Ga4Al3Sb3As4 (R3m)

This crystal was modelled from Ga4Al3P3As4 (R3m; itself made from GaAs by substitution) by replacing P by Sb.

How was it computed?
PBE: plane-wave DFT (VASP), gave the structure
PET-MAD-S 1.6: machine-learned potential, relaxed for itself

Computing times, on virtual CPUs of a shared server
Method | k-points | One run
PBE (VASP) | 7×7×7 | 3.5 min on 6 CPUs
r2SCAN (VASP) | 7×7×7 | 29 min on 12 CPUs
PET-MAD-S 1.6 | n/a | under 1 s on 1 CPU
One run is the wall time to compute the 14-atom cell from scratch, at fixed geometry with those k-points, plus any analysis of its bands, orbitals and charges, which differs between methods.

Where are the atoms?
The crystal is trigonal, R3m (No. 160, hexagonal axes), with a = 4.209 Å, c = 72.274 Å. Its sites are Al 3a (0, 0, 0.2882), 3a (0, 0, 0.4295), 3a (0, 0, 0.7117); Sb 3a (0, 0, 0.2509), 3a (0, 0, 0.8215), 3a (0, 0, 0.3923); Ga 3a (0, 0, 0.0000), 3a (0, 0, 0.5705), 3a (0, 0, 0.8588), 3a (0, 0, 0.1412); As 3a (0, 0, 0.9653), 3a (0, 0, 0.5361), 3a (0, 0, 0.1067), 3a (0, 0, 0.6774).

What does the calculation predict?
Method | Formation energy (eV/atom) | Volume per atom (Å³) | Bulk modulus (GPa)
PBE | −0.266 | 26.41 | n/a
PET-MAD-S 1.6 | −0.369 | 25.49 | 58

It has no band gap in PBE.

What is known of its stability?
At 0 K, PET-MAD-S 1.6 finds no imaginary vibration in a supercell of 56 atoms.